Relaxed structures: WMo3S4Te4

One point defect at a time was put into WMo3S4Te4: S vacancy (site 2 of 4); Te vacancy (site 1 of 4); W-on-Te antisite (site 1 of 4). The perfect cell has 24 atoms. Its lattice was held, and the atoms relaxed.

WMo3S4Te4 (Cm), relaxed in r2SCAN+rVV10:
{"group": "Cm", "cell": {"a": 27.611, "b": 3.36, "c": 5.794, "beta": 102.1}, "sites": [["Mo", "2a", 0.1157, 0, 0.781], ["Mo", "2a", 0.1163, 0.5, 0.2816], ["Mo", "2a", 0.3786, 0.5, 0.1963], ["S", "2a", 0.0616, 0, 0.392], ["S", "2a", 0.0617, 0.5, 0.8947], ["S", "2a", 0.3217, 0, 0.9914], ["S", "2a", 0.4356, 0, 0.1055], ["Te", "2a", 0.1861, 0, 0.5192], ["Te", "2a", 0.1861, 0.5, 0.0162], ["Te", "2a", 0.3113, 0.5, 0.4772], ["Te", "2a", 0.4467, 0.5, 0.6121], ["W", "2a", 0.3788, 0, 0.7326]]}

A neutral S vacancy (site 2 of 4) in WMo3S4Te4 (Cm), 24-atom cell, relaxed in r2SCAN+rVV10:
23
Lattice="-1.1729 -3.3603 5.6738 1.1729 -3.3603 -5.6738 12.6332 1.6802 5.5675" pbc="T T T"
Mo 3.823 -3.368 -3.122
S 2.019 -3.353 -1.505
Te 5.281 -3.382 -0.86
Mo 3.237 -5.041 -0.274
Mo 3.247 -1.68 -0.275
Te 8.445 -1.681 0.738
S 1.44 -1.68 1.304
Te 12.025 -1.676 1.476
Te 4.642 -5.041 1.993
Te 4.699 -1.68 2.022
Mo 2.651 -3.353 2.552
Mo 9.82 -1.679 3.08
S 8.14 -3.36 3.607
S 8.141 0 3.611
S 0.846 -3.368 4.168
S 11.147 -3.36 4.229
S 11.152 0 4.232
Te 4.109 -3.339 4.814
W 9.275 -3.359 5.712
W 9.279 -0.001 5.715
Te 7.269 -1.679 6.414
Te 10.852 -1.684 7.151
Mo 8.647 -1.682 8.754

A neutral S vacancy (site 2 of 4) in WMo3S4Te4 (Cm), 24-atom cell, relaxed in rVV10:
23
Lattice="-1.1909 -3.4104 5.7576 1.1909 -3.4104 -5.7576 12.6459 1.7052 5.6122" pbc="T T T"
Mo 3.827 -3.418 -3.18
S 2.001 -3.404 -1.542
Te 5.317 -3.43 -0.885
Mo 3.234 -5.116 -0.296
Mo 3.242 -1.705 -0.299
Te 8.439 -1.706 0.725
S 1.418 -1.706 1.308
Te 12.079 -1.701 1.476
Te 4.665 -5.116 2.008
Te 4.724 -1.705 2.034
Mo 2.636 -3.404 2.578
Mo 9.835 -1.703 3.105
S 8.132 -3.41 3.636
S 8.133 0 3.64
S 0.81 -3.417 4.216
S 11.183 -3.41 4.266
S 11.187 0 4.27
Te 4.126 -3.391 4.872
W 9.285 -3.409 5.768
W 9.289 -0.001 5.772
Te 7.244 -1.704 6.486
Te 10.888 -1.709 7.235
Mo 8.644 -1.707 8.863

A neutral Te vacancy (site 1 of 4) in WMo3S4Te4 (Cm), 24-atom cell, spin-polarized, relaxed in r2SCAN+rVV10:
23
Lattice="-1.1729 -3.3603 5.6738 1.1729 -3.3603 -5.6738 12.6332 1.6802 5.5675" pbc="T T T"
Mo 3.855 -3.421 -3.236
S 2.054 -3.321 -1.606
Te 5.315 -3.369 -0.924
Mo 3.265 -5.043 -0.36
Mo 3.259 -1.673 -0.284
Te 8.402 -1.681 0.818
S 1.413 -1.682 1.227
S 1.45 -5.041 1.279
Te 11.994 -1.681 1.547
Te 4.728 -5.04 1.914
Mo 2.678 -3.302 2.446
Mo 9.791 -1.68 3.151
S 8.113 -3.362 3.678
S 8.112 0.001 3.678
S 0.877 -3.399 4.066
S 11.119 -3.363 4.301
S 11.119 0.002 4.301
Te 4.147 -3.348 4.751
W 9.244 -3.365 5.784
W 9.244 0.004 5.783
Te 7.244 -1.68 6.476
Te 10.818 -1.68 7.215
Mo 8.616 -1.681 8.821

A neutral Te vacancy (site 1 of 4) in WMo3S4Te4 (Cm), 24-atom cell, spin-polarized, relaxed in rVV10:
23
Lattice="-1.1909 -3.4104 5.7576 1.1909 -3.4104 -5.7576 12.6459 1.7052 5.6122" pbc="T T T"
Mo 3.868 -3.475 -3.291
S 2.044 -3.373 -1.637
Te 5.356 -3.42 -0.947
Mo 3.269 -5.117 -0.374
Mo 3.262 -1.703 -0.295
Te 8.391 -1.705 0.803
S 1.391 -1.706 1.235
S 1.434 -5.116 1.289
Te 12.044 -1.705 1.544
Te 4.759 -5.116 1.939
Mo 2.676 -3.346 2.469
Mo 9.804 -1.705 3.173
S 8.102 -3.412 3.703
S 8.101 0.001 3.702
S 0.851 -3.448 4.119
S 11.152 -3.413 4.335
S 11.152 0.003 4.334
Te 4.167 -3.401 4.811
W 9.251 -3.416 5.836
W 9.251 0.006 5.836
Te 7.218 -1.705 6.543
Te 10.849 -1.705 7.294
Mo 8.611 -1.705 8.926

A neutral W-on-Te antisite (site 1 of 4) in WMo3S4Te4 (Cm), 24-atom cell, relaxed in r2SCAN+rVV10:
24
Lattice="-1.1729 -3.3603 5.6738 1.1729 -3.3603 -5.6738 12.6332 1.6802 5.5675" pbc="T T T"
S 2.03 -3.529 -1.607
Te 5.309 -3.145 -0.646
Mo 3.406 -5.154 -0.48
Mo 3.037 -1.713 -0.32
Te 8.324 -1.594 1.003
S 1.572 -5.257 1.123
S 1.247 -1.829 1.164
W 4.695 -1.588 1.561
Te 11.945 -1.604 1.704
Te 4.87 -5.57 1.791
Mo 2.777 -3.4 2.103
Mo 2.636 -0.347 2.441
Mo 9.746 -1.609 3.314
S 8.085 -3.299 3.826
S 8.064 0.073 3.838
S 1.045 -3.416 3.905
Te 4.601 -2.883 4.004
S 11.073 -3.299 4.46
S 11.067 0.075 4.465
W 9.185 -3.298 5.935
W 9.185 0.088 5.944
Te 7.194 -1.6 6.622
Te 10.765 -1.613 7.361
Mo 8.569 -1.615 8.972

A neutral W-on-Te antisite (site 1 of 4) in WMo3S4Te4 (Cm), 24-atom cell, relaxed in rVV10:
24
Lattice="-1.1909 -3.4104 5.7576 1.1909 -3.4104 -5.7576 12.6459 1.7052 5.6122" pbc="T T T"
S 2.033 -3.561 -1.653
Te 5.336 -3.239 -0.747
Mo 3.384 -5.256 -0.524
Mo 3.034 -1.725 -0.334
Te 8.314 -1.607 1.015
S 1.556 -5.294 1.117
S 1.202 -1.793 1.159
W 4.736 -1.74 1.573
Te 4.953 -5.799 1.732
Te 12.004 -1.607 1.726
Mo 2.69 -3.399 2.133
Mo 2.647 -0.323 2.446
Mo 9.768 -1.613 3.36
S 8.085 -3.328 3.874
S 8.065 0.096 3.886
S 0.965 -3.468 3.956
Te 4.611 -3.035 4.042
S 11.114 -3.328 4.52
S 11.11 0.098 4.522
W 9.197 -3.332 6.011
W 9.201 0.112 6.02
Te 7.181 -1.603 6.709
Te 10.802 -1.618 7.461
Mo 8.574 -1.618 9.1
